Relaxed structures: In2GaP3

Films of In2GaP3 with (010) faces were cut to different thicknesses. Each has the bulk's composition, and bare surfaces. Indices refer to the conventional cell of the ordered crystal (Imm2). The in-plane lattice was held at the bulk's, and all atoms relaxed.

The (010) surface of In2GaP3 (Imm2), 6.1 Å film, relaxed in PBEsol (VASP):
6
Lattice="4.0425 0 0 0 5.7434 0 0 0 16.9846" pbc="T T F"
P 2.021 1.557 6.329
In 0 0.179 6.834
Ga 2.021 2.606 8.492
P 0 3.973 8.492
In 0 0.179 10.151
P 2.021 1.557 10.656

The (010) surface of In2GaP3 (Imm2), 12.1 Å film, relaxed in PBEsol (VASP):
12
Lattice="4.0425 0 0 0 5.7434 0 0 0 23.0587" pbc="T T F"
P 2.021 1.605 6.326
In 0 0.296 6.969
Ga 2.021 2.758 8.387
P 0 4.06 8.514
P 2.021 1.432 10.372
In 0 5.644 10.542
In 2.021 2.772 12.517
P 0 4.303 12.687
P 2.021 1.188 14.544
Ga 0 5.63 14.672
In 2.021 3.168 16.09
P 0 4.476 16.732

The (010) surface of In2GaP3 (Imm2), 18.2 Å film, relaxed in PBEsol (VASP):
18
Lattice="4.0425 0 0 0 5.7434 0 0 0 29.1328" pbc="T T F"
P 2.021 1.638 6.329
In 0 0.325 6.959
Ga 2.021 2.785 8.395
P 0 4.088 8.503
P 2.021 1.47 10.389
In 0 5.682 10.517
In 2.021 2.799 12.555
P 0 4.319 12.649
P 2.021 1.232 14.566
Ga 0 5.682 14.566
P 0 4.319 16.484
In 2.021 2.799 16.578
In 0 5.682 18.616
P 2.021 1.47 18.744
P 0 4.088 20.63
Ga 2.021 2.785 20.738
In 0 0.325 22.174
P 2.021 1.638 22.804
